Relaxed structures: CaCdF4

In CaCdF4, one Cd atom in 4 was replaced by Na or Y. All runs used one cell of 24 atoms, in which the atoms and the lattice relaxed.

Na substituting for Cd in CaCdF4 (P4/mmm), 1 in 4, relaxed in PBE (VASP):
{"group": "I4/mmm", "cell": {"a": 7.795, "c": 11.018}, "sites": [["Ca", "8f", 0.25, 0.25, 0.25], ["Cd", "2b", 0, 0, 0.5], ["Cd", "4c", 0, 0.5, 0], ["F", "16n", 0, 0.2461, 0.3759], ["F", "16n", 0, 0.2605, 0.1283], ["Na", "2a", 0, 0, 0]]}

Y substituting for Cd in CaCdF4 (P4/mmm), 1 in 4, spin-polarized, relaxed in PBE (VASP):
{"group": "I4/mmm", "cell": {"a": 7.885, "c": 11.103}, "sites": [["Ca", "8f", 0.25, 0.25, 0.25], ["Cd", "2b", 0, 0, 0.5], ["Cd", "4c", 0, 0.5, 0], ["F", "16n", 0, 0.235, 0.1209], ["F", "16n", 0, 0.2659, 0.3673], ["Y", "2a", 0, 0, 0]]}
